Relaxed structures: V2O3

In V2O3, one O atom in 24 was replaced by P or Cl. All runs used one cell of 40 atoms, in which the atoms and the lattice relaxed.

P substituting for O in V2O3 (R-3c), 1 in 24, spin-polarized, relaxed in r2SCAN (doubtful):
{"group": "C2", "cell": {"a": 11.178, "b": 9.974, "c": 7.365, "beta": 97.41}, "sites": [["O", "2a", 0, 0.0912, 0], ["O", "2a", 0, 0.5939, 0], ["O", "2b", 0, 0.4064, 0.5], ["O", "4c", 0.0762, 0.3272, 0.1534], ["O", "4c", 0.078, 0.6697, 0.6591], ["O", "4c", 0.08, 0.8263, 0.156], ["O", "4c", 0.0816, 0.1783, 0.6587], ["O", "4c", 0.1549, 0.5762, 0.3378], ["O", "4c", 0.1691, 0.42, 0.8403], ["O", "4c", 0.1808, 0.9204, 0.8564], ["O", "4c", 0.1829, 0.0846, 0.3435], ["O", "4c", 0.2434, 0.3408, 0.4997], ["O", "4c", 0.2494, 0.6536, 0.0016], ["P", "2b", 0, 0.9267, 0.5], ["V", "4c", 0.0954, 0.2476, 0.4037], ["V", "4c", 0.098, 0.7488, 0.9027], ["V", "4c", 0.0987, 0.247, 0.9047], ["V", "4c", 0.1059, 0.7498, 0.4128], ["V", "4c", 0.1494, 0.4984, 0.5967], ["V", "4c", 0.1496, 0.497, 0.092], ["V", "4c", 0.1546, 0.9974, 0.1021], ["V", "4c", 0.1753, 0.0079, 0.6104]]}

Cl substituting for O in V2O3 (R-3c), 1 in 24, spin-polarized, relaxed in r2SCAN (doubtful):
{"group": "C2", "cell": {"a": 11.126, "b": 10.06, "c": 7.385, "beta": 97.69}, "sites": [["Cl", "2b", 0, 0.9232, 0.5], ["O", "2a", 0, 0.0896, 0], ["O", "2a", 0, 0.5958, 0], ["O", "2b", 0, 0.4026, 0.5], ["O", "4c", 0.0743, 0.3235, 0.154], ["O", "4c", 0.0786, 0.6745, 0.654], ["O", "4c", 0.0791, 0.8283, 0.1558], ["O", "4c", 0.0841, 0.1743, 0.6601], ["O", "4c", 0.1564, 0.5725, 0.3399], ["O", "4c", 0.1716, 0.4197, 0.838], ["O", "4c", 0.1769, 0.9232, 0.8511], ["O", "4c", 0.1788, 0.0806, 0.349], ["O", "4c", 0.2466, 0.3462, 0.495], ["O", "4c", 0.2495, 0.6573, 0.0004], ["V", "4c", 0.0966, 0.7484, 0.9032], ["V", "4c", 0.0979, 0.2482, 0.4052], ["V", "4c", 0.0989, 0.2483, 0.9067], ["V", "4c", 0.1027, 0.7412, 0.3931], ["V", "4c", 0.1484, 0.4945, 0.0886], ["V", "4c", 0.1485, 0.4994, 0.5999], ["V", "4c", 0.1559, 0.0021, 0.0987], ["V", "4c", 0.1784, 0.0124, 0.6164]]}

Cl substituting for O in V2O3 (R-3c), 1 in 24, spin-polarized, relaxed in PBEsol (doubtful):
{"group": "C2", "cell": {"a": 11.135, "b": 9.65, "c": 7.282, "beta": 100.58}, "sites": [["Cl", "2b", 0, 0.931, 0.5], ["O", "2a", 0, 0.088, 0], ["O", "2a", 0, 0.5861, 0], ["O", "2b", 0, 0.4123, 0.5], ["O", "4c", 0.0775, 0.3309, 0.1614], ["O", "4c", 0.0802, 0.6666, 0.6633], ["O", "4c", 0.0818, 0.8276, 0.1628], ["O", "4c", 0.0867, 0.1743, 0.6653], ["O", "4c", 0.1552, 0.5805, 0.3239], ["O", "4c", 0.1705, 0.4194, 0.8324], ["O", "4c", 0.172, 0.9149, 0.8474], ["O", "4c", 0.1759, 0.0844, 0.3477], ["O", "4c", 0.2488, 0.1595, 0.0018], ["O", "4c", 0.2492, 0.3393, 0.495], ["V", "4c", 0.0912, 0.2514, 0.4122], ["V", "4c", 0.0915, 0.7448, 0.914], ["V", "4c", 0.0923, 0.2525, 0.9125], ["V", "4c", 0.0934, 0.7395, 0.411], ["V", "4c", 0.1566, 0.4999, 0.5861], ["V", "4c", 0.1593, 0.9996, 0.0974], ["V", "4c", 0.16, 0.4958, 0.0851], ["V", "4c", 0.1837, 0.0104, 0.617]]}
